Relaxed structures: CdHgZn2Te4

In CdHgZn2Te4, a fraction x of the Te atoms was replaced by Se. Every composition used one cell of 8 atoms with 4 of these sites, and the atoms and the lattice relaxed.

CdHgZn2Te3Se (Cm), relaxed in HSE06:
{"group": "Cm", "cell": {"a": 16.388, "b": 4.415, "c": 7.641, "beta": 117.73}, "sites": [["Cd", "2a", 0.4946, 0, 0.1609], ["Hg", "2a", 0.251, 0.5, 0.0783], ["Se", "2a", 0.3111, 0, 0.9655], ["Te", "2a", 0.0575, 0.5, 0.8761], ["Te", "2a", 0.069, 0, 0.4133], ["Te", "2a", 0.3142, 0.5, 0.493], ["Zn", "2a", 0.2547, 0, 0.6023], ["Zn", "2a", 0.498, 0.5, 0.6605]]}

CdHgZn2Te3Se (Cm), relaxed in PBEsol:
{"group": "Cm", "cell": {"a": 16.196, "b": 4.371, "c": 7.549, "beta": 117.69}, "sites": [["Cd", "2a", 0.4951, 0, 0.161], ["Hg", "2a", 0.2509, 0.5, 0.0786], ["Se", "2a", 0.3114, 0, 0.9656], ["Te", "2a", 0.0567, 0.5, 0.8737], ["Te", "2a", 0.0695, 0, 0.4141], ["Te", "2a", 0.3141, 0.5, 0.4949], ["Zn", "2a", 0.2548, 0, 0.6026], ["Zn", "2a", 0.4974, 0.5, 0.6595]]}

CdHgZn2Te3Se (Cm), relaxed in r2SCAN:
{"group": "Cm", "cell": {"a": 16.336, "b": 4.406, "c": 7.619, "beta": 117.64}, "sites": [["Cd", "2a", 0.4945, 0, 0.1607], ["Hg", "2a", 0.2506, 0.5, 0.0795], ["Se", "2a", 0.3112, 0, 0.964], ["Te", "2a", 0.0567, 0.5, 0.8739], ["Te", "2a", 0.0696, 0, 0.4141], ["Te", "2a", 0.3146, 0.5, 0.4954], ["Zn", "2a", 0.2548, 0, 0.6027], ["Zn", "2a", 0.498, 0.5, 0.6597]]}

CdHgZn2Te2Se2 (Cm), relaxed in PBEsol:
{"group": "Cm", "cell": {"a": 15.95, "b": 4.286, "c": 7.425, "beta": 117.64}, "sites": [["Cd", "2a", 0.0047, 0.5, 0.1551], ["Hg", "2a", 0.2546, 0, 0.5874], ["Se", "2a", 0.191, 0.5, 0.3465], ["Se", "2a", 0.4434, 0, 0.7589], ["Te", "2a", 0.1823, 0, 0.8649], ["Te", "2a", 0.4317, 0.5, 0.2753], ["Zn", "2a", 0.2465, 0.5, 0.0928], ["Zn", "2a", 0.4957, 0.5, 0.6692]]}

CdHgZn2Te2Se2 (Cm), relaxed in r2SCAN:
{"group": "Cm", "cell": {"a": 16.098, "b": 4.316, "c": 7.491, "beta": 117.7}, "sites": [["Cd", "2a", 0.4948, 0, 0.8447], ["Hg", "2a", 0.2452, 0.5, 0.4109], ["Se", "2a", 0.0565, 0.5, 0.2412], ["Se", "2a", 0.3087, 0, 0.6542], ["Te", "2a", 0.0685, 0, 0.725], ["Te", "2a", 0.3181, 0.5, 0.1354], ["Zn", "2a", 0.0047, 0, 0.3318], ["Zn", "2a", 0.2534, 0, 0.9068]]}

CdHgZn2TeSe3 (Cm), relaxed in HSE06:
{"group": "Cm", "cell": {"a": 15.816, "b": 4.263, "c": 7.392, "beta": 117.84}, "sites": [["Cd", "2a", 0.0032, 0.5, 0.1675], ["Hg", "2a", 0.2465, 0.5, 0.0748], ["Se", "2a", 0.0562, 0.5, 0.8724], ["Se", "2a", 0.067, 0, 0.4142], ["Se", "2a", 0.3126, 0, 0.9652], ["Te", "2a", 0.3142, 0.5, 0.4951], ["Zn", "2a", 0.0054, 0, 0.669], ["Zn", "2a", 0.2449, 0, 0.5919]]}

CdHgZn2TeSe3 (Cm), relaxed in PBEsol:
{"group": "Cm", "cell": {"a": 15.644, "b": 4.222, "c": 7.308, "beta": 117.79}, "sites": [["Cd", "2a", 0.0038, 0.5, 0.1676], ["Hg", "2a", 0.2463, 0.5, 0.075], ["Se", "2a", 0.0555, 0.5, 0.8698], ["Se", "2a", 0.0673, 0, 0.415], ["Se", "2a", 0.3132, 0, 0.9653], ["Te", "2a", 0.3142, 0.5, 0.4972], ["Zn", "2a", 0.0048, 0, 0.668], ["Zn", "2a", 0.2449, 0, 0.5921]]}

CdHgZn2TeSe3 (Cm), relaxed in r2SCAN:
{"group": "Cm", "cell": {"a": 15.759, "b": 4.249, "c": 7.371, "beta": 117.75}, "sites": [["Cd", "2a", 0.0037, 0.5, 0.1676], ["Hg", "2a", 0.2462, 0.5, 0.0757], ["Se", "2a", 0.0553, 0.5, 0.8694], ["Se", "2a", 0.0676, 0, 0.4158], ["Se", "2a", 0.313, 0, 0.9642], ["Te", "2a", 0.3143, 0.5, 0.4968], ["Zn", "2a", 0.005, 0, 0.6679], ["Zn", "2a", 0.2449, 0, 0.5925]]}

CdHgZn2Se4 (Cm), relaxed in PBEsol:
{"group": "Cm", "cell": {"a": 15.316, "b": 4.135, "c": 7.196, "beta": 117.48}, "sites": [["Cd", "2a", 0.0054, 0.5, 0.1753], ["Hg", "2a", 0.2439, 0.5, 0.08], ["Se", "2a", 0.0507, 0.5, 0.8657], ["Se", "2a", 0.0727, 0, 0.4237], ["Se", "2a", 0.3136, 0.5, 0.4926], ["Se", "2a", 0.3136, 0, 0.9655], ["Zn", "2a", 0.2542, 0, 0.5893], ["Zn", "2a", 0.4959, 0.5, 0.658]]}

CdHgZn2Se4 (Cm), relaxed in r2SCAN:
{"group": "Cm", "cell": {"a": 15.42, "b": 4.159, "c": 7.254, "beta": 117.42}, "sites": [["Cd", "2a", 0.0052, 0.5, 0.1749], ["Hg", "2a", 0.2437, 0.5, 0.0807], ["Se", "2a", 0.0506, 0.5, 0.8651], ["Se", "2a", 0.0728, 0, 0.4238], ["Se", "2a", 0.3134, 0, 0.9647], ["Se", "2a", 0.3139, 0.5, 0.4932], ["Zn", "2a", 0.2542, 0, 0.5897], ["Zn", "2a", 0.4962, 0.5, 0.6579]]}
